Relaxed structures: SrCd4S5

Hydrostatic pressure was applied to SrCd4S5. The atoms and the lattice relaxed at each pressure.

SrCd4S5 (R-3m), unstable to distortion according to a learned potential, relaxed in PBEsol (VASP):
{"group": "R-3m", "cell": {"a": 3.921, "c": 47.262}, "sites": [["Cd", "6c", 0, 0, 0.1989], ["Cd", "6c", 0, 0, 0.4032], ["S", "3b", 0, 0, 0.5], ["S", "6c", 0, 0, 0.1022], ["S", "6c", 0, 0, 0.2949], ["Sr", "3a", 0, 0, 0]]}

SrCd4S5 (R-3m), at 1.5 GPa, relaxed in PBEsol (VASP):
{"group": "R-3m", "cell": {"a": 3.897, "c": 46.952}, "sites": [["Cd", "6c", 0, 0, 0.1989], ["Cd", "6c", 0, 0, 0.4032], ["S", "3b", 0, 0, 0.5], ["S", "6c", 0, 0, 0.1022], ["S", "6c", 0, 0, 0.2949], ["Sr", "3a", 0, 0, 0]]}

SrCd4S5 (R-3m), at 3 GPa, relaxed in PBEsol (VASP):
{"group": "R-3m", "cell": {"a": 3.875, "c": 46.669}, "sites": [["Cd", "6c", 0, 0, 0.1989], ["Cd", "6c", 0, 0, 0.4032], ["S", "3b", 0, 0, 0.5], ["S", "6c", 0, 0, 0.1022], ["S", "6c", 0, 0, 0.2949], ["Sr", "3a", 0, 0, 0]]}

SrCd4S5 (R-3m), at 6 GPa, relaxed in PBEsol (VASP):
{"group": "R-3m", "cell": {"a": 3.837, "c": 46.149}, "sites": [["Cd", "6c", 0, 0, 0.1989], ["Cd", "6c", 0, 0, 0.4031], ["S", "3b", 0, 0, 0.5], ["S", "6c", 0, 0, 0.1022], ["S", "6c", 0, 0, 0.2949], ["Sr", "3a", 0, 0, 0]]}
